Crystal record: Co2Pd2Si (Cmmm)

Co2Pd2Si was derived from Pd4Si (Cmmm) by making a 1 + 1 superlattice of Pd and Ni (001) planes, then replacing Ni by Co.

The geometry is from r2SCAN (VASP, 450 eV cutoff) under symmetry constraints. Single-point runs followed with PBEsol+SOC (VASP). Values from PBEsol (VASP) and the machine-learned potential PET-OMat-S follow a separate relaxation.

Computing times, on virtual CPUs of a shared Intel Xeon server
Method | k-points | One run
r2SCAN (VASP) | 9×11×11 | 4 min on 6 CPUs
PBEsol (VASP) | 9×11×11 | 3.7 min on 1 CPU
PBEsol+SOC (VASP) | 9×11×11 | 4.1 min on 6 CPUs
MVS (VASP) | 9×11×11 | 5.6 min on 4 CPUs
PET-OMat-S | n/a | under 1 s on 1 CPU
One run is the wall time to compute the 5-atom cell from scratch, at fixed geometry with those k-points, plus any analysis of its bands, orbitals and charges, which differs between methods.

r2SCAN tends to overstate a metal's moments. The density of states is a broadened average over interpolated bands, and can be 20% or more from the value at the Fermi level itself. Bulk Co2Pd2Si was computed with parallel spins. At its relaxed geometry under PBEsol, the lower of two antiparallel starts ends within 15 meV per magnetic atom, so the true order is left open. That test may not hold for r2SCAN, which finds much larger moments.

The crystal is orthorhombic (Cmmm). Its primitive cell in JSON:
{"lattice_angstrom": [[0.0, 0.0, -3.9542], [1.3659, -3.3645, 0.0], [-5.1157, -0.1173, 0.0]], "species": ["Si", "Co", "Co", "Pd", "Pd"], "fractional": [[0.0, 0.0, 0.0], [0.0, 0.6577, 0.3153], [0.0, 0.3423, 0.6847], [0.5, 0.8558, 0.7116], [0.5, 0.1442, 0.2884]]}

Property | r2SCAN | PBEsol | PBEsol+SOC | PET-OMat-S
Formation energy (eV/atom) | −0.089 | −0.109 | n/a | −0.104
Spin moment per atom (μB) | 0.67 | 0.53 | 0.56 | n/a
Volume per atom (Å³) | 13.74 | 13.20 | n/a | 13.76
Bulk modulus (GPa) | n/a | n/a | n/a | 155
Density of states at E_F (states/eV per atom) | 0.75 | 1.35 | 1.41 | n/a

It has no band gap in r2SCAN, and the states at the Fermi level are mainly Co d and Pd d.

At 0 K, PET-OMat-S finds no imaginary vibration in a supercell of 40 atoms.